Lu2In3Ga3 (Pmm2)

The starting structure is that of LuIn3 (Pm-3m), with 1/2 of the In replaced by Ga in one ordered arrangement.

Method
GPAW relaxed the cell in PBE, with GPAW's PBE PAW data sets, plane waves to 550 eV, Gaussian smearing of 0.1 eV. A copy was also relaxed with the machine-learned potential PET-OMAD-S.

Computing times, on virtual CPUs of a shared server
Method | k-points | One run
PBE (GPAW) | 9×6×6 | 2.9 min on 8 CPUs
LAK (VASP) | 9×6×6 | not given
PET-OMAD-S | n/a | under 1 s on 1 CPU
One run is the wall time to compute the 8-atom cell from scratch, at fixed geometry with those k-points, plus any analysis of its bands, orbitals and charges, which differs between methods.

The density of states is a broadened average over interpolated bands, and can be 20% or more from the value at the Fermi level itself.

Properties
Method | Formation energy (eV/atom) | Volume per atom (Å³) | Bulk modulus (GPa) | Density of states at E_F (states/eV per atom)
PBE | −0.373 | 21.63 | n/a | 0.38
PET-OMAD-S | −0.411 | 20.71 | 65 | n/a

It has no band gap in PBE. With 11×8×8 k-points in place of 9×6×6, PBE gives a density of states at E_F of 0.42 states/eV per atom.

Stability
At 0 K, PET-OMAD-S finds no imaginary vibration in a supercell of 64 atoms.

Structure
The crystal is orthorhombic (Pmm2). Its primitive cell in JSON:
{"lattice_angstrom": [[4.3858, 0.0, 0.0], [0.0, 6.2359, 0.0], [0.0, 0.0, 6.3282]], "species": ["Ga", "Ga", "Ga", "In", "In", "In", "Lu", "Lu"], "fractional": [[0.5, 0.7422, 0.242], [0.0, 0.5, 0.0028], [0.5, 0.2578, 0.242], [0.5, 0.7432, 0.757], [0.5, 0.2568, 0.757], [0.0, 0.0, 0.5033], [0.0, 0.0, 0.0197], [0.0, 0.5, 0.476]]}